Relaxed structures: In4AlSb5

One point defect at a time was put into In4AlSb5: In vacancy (site 1 of 4); Sb vacancy (site 1 of 5). The perfect cell has 30 atoms. Its lattice was held, and the atoms relaxed.

In4AlSb5 (Cm), relaxed in PBEsol (VASP):
{"group": "Cm", "cell": {"a": 7.902, "b": 4.562, "c": 18.797, "beta": 98.05}, "sites": [["Al", "2a", 0.2, 0, 0.6005], ["In", "2a", 0.098, 0.5, 0.7941], ["In", "2a", 0.3015, 0.5, 0.405], ["In", "2a", 0.4009, 0, 0.2016], ["In", "2a", 0.4994, 0.5, 0.9979], ["Sb", "2a", 0.0472, 0.5, 0.6422], ["Sb", "2a", 0.1523, 0, 0.4573], ["Sb", "2a", 0.2516, 0.5, 0.2539], ["Sb", "2a", 0.3502, 0, 0.0504], ["Sb", "2a", 0.4489, 0.5, 0.8468]]}

A neutral In vacancy (site 1 of 4) in In4AlSb5 (Cm), 30-atom cell, spin-polarized, relaxed in PBEsol (VASP):
29
Lattice="-6.843 -3.9508 0 6.843 -3.9508 0 2.281 1.3169 18.6117" pbc="T T T"
In -2.277 -3.951 0.123
In 2.283 -3.947 0.123
Sb 0.001 -5.712 0.72
Sb -1.889 -1.091 0.711
Sb 1.897 -1.094 0.72
In -2.259 -1.304 3.544
In 0.008 -5.289 3.552
In 2.267 -1.299 3.552
Sb -4.543 -2.623 4.631
Sb 0.001 -2.648 4.617
Sb 4.551 -2.626 4.617
In -4.548 -2.626 7.482
In 0.002 -2.644 7.462
In 4.554 -2.628 7.462
Sb -2.274 -3.955 8.513
Sb 2.281 -3.942 8.513
Sb -0.004 -0.002 8.483
Al -2.279 -3.955 11.226
Al 2.279 -3.947 11.226
Al -0.006 -0.003 11.206
Sb 0.011 -5.279 12.04
Sb -2.295 -1.325 12.039
Sb 2.276 -1.302 12.04
In 0.088 -5.326 14.935
In -2.381 -1.375 14.932
In 2.275 -1.212 14.935
Sb -0.008 -2.636 15.837
Sb 4.556 -2.639 15.837
Sb -4.567 -2.637 16.251

A neutral Sb vacancy (site 1 of 5) in In4AlSb5 (Cm), 30-atom cell, relaxed in PBEsol (VASP):
29
Lattice="-6.843 -3.9508 0 6.843 -3.9508 0 2.281 1.3169 18.6117" pbc="T T T"
Sb -4.44 -5.197 0.762
Sb -0.143 -5.19 0.753
Sb -2.285 -1.48 0.753
In -0.065 -5.227 3.613
In -2.278 -1.393 3.613
In 2.329 -1.289 3.621
Sb 2.235 -6.562 4.657
Sb 4.559 -2.685 4.657
Sb 0.032 -2.616 4.693
In 2.275 -6.577 7.522
In 4.565 -2.642 7.522
In 0.015 -2.625 7.569
Sb -2.289 -3.956 8.552
Sb 2.3 -3.961 8.582
Sb 6.844 -3.93 8.582
Al 2.294 -3.951 11.309
Al -2.278 -3.949 11.285
Al 6.849 -3.939 11.309
Sb 0.003 -5.216 12.149
Sb -2.235 -1.34 12.149
Sb 2.253 -1.333 12.14
In 0.01 -4.878 15.087
In -1.939 -1.504 15.087
In 1.94 -1.514 15.073
Sb -4.556 -2.637 15.738
Sb 4.562 -2.627 15.738
In -0.017 -2.643 17.755
In 2.275 -6.586 18.551
In 4.558 -2.638 18.551
